Relaxed structures: Na3Sn

The outermost plane of Na on both faces of a (100) film of Na3Sn was replaced by Zr, Cd or La. The film has 16 atoms in its cell. They relaxed, at the in-plane lattice that an earlier step gave it.

A (100) film of Na3Sn, about 10 Å thick, relaxed in PBEsol:
16
Lattice="9.5123 0 0 0 4.8001 0 0 0 20.2029" pbc="T T F"
Na 2.746 0 6.264
Na 6.766 0 6.264
Na 0 2.4 6.622
Sn 4.756 2.4 6.823
Sn 0 0 8.773
Na 2.356 2.4 8.88
Na 7.156 2.4 8.88
Na 4.756 0 9.062
Na 0 2.4 11.141
Na 2.4 0 11.323
Na 7.112 0 11.323
Sn 4.756 2.4 11.43
Sn 0 0 13.38
Na 4.756 0 13.581
Na 2.01 2.4 13.939
Na 7.502 2.4 13.939

A (100) film of Na3Sn, about 10 Å thick, with Zr for the outermost Na, relaxed in PBEsol:
16
Lattice="9.5123 0 0 0 4.8001 0 0 0 20.6751" pbc="T T F"
Na 0 2.4 5.154
Sn 4.756 2.4 6.196
Zr 3.113 0 6.504
Zr 6.399 0 6.504
Sn 0 0 7.101
Na 1.91 2.4 8.513
Na 7.602 2.4 8.513
Na 4.756 0 9.362
Na 0 2.4 11.313
Na 2.846 0 12.162
Na 6.666 0 12.162
Sn 4.756 2.4 13.574
Zr 1.643 2.4 14.171
Zr 7.869 2.4 14.171
Sn 0 0 14.479
Na 4.756 0 15.522

A (100) film of Na3Sn, about 10 Å thick, with Cd for the outermost Na, relaxed in PBEsol:
16
Lattice="9.5123 0 0 0 4.8001 0 0 0 20.6751" pbc="T T F"
Na 0 2.4 6.246
Cd 2.908 0 6.924
Cd 6.604 0 6.924
Sn 4.756 2.4 6.907
Sn 0 0 8.39
Na 2.216 2.4 8.863
Na 7.296 2.4 8.863
Na 4.756 0 9.52
Na 0 2.4 11.155
Na 2.54 0 11.812
Na 6.972 0 11.812
Sn 4.756 2.4 12.285
Sn 0 0 13.768
Cd 1.848 2.4 13.751
Cd 7.664 2.4 13.751
Na 4.756 0 14.429

A (100) film of Na3Sn, about 10 Å thick, with La for the outermost Na, relaxed in PBEsol:
16
Lattice="9.5123 0 0 0 4.8001 0 0 0 20.6751" pbc="T T F"
Na 0 2.4 5.079
La 2.873 0 5.931
La 6.639 0 5.931
Sn 4.756 2.4 6.861
Sn 0 0 7.181
Na 1.828 2.4 8.501
Na 7.684 2.4 8.501
Na 4.756 0 9.085
Na 0 2.4 11.591
Na 2.928 0 12.174
Na 6.584 0 12.174
Sn 4.756 2.4 13.494
Sn 0 0 13.814
La 1.883 2.4 14.745
La 7.629 2.4 14.745
Na 4.756 0 15.596
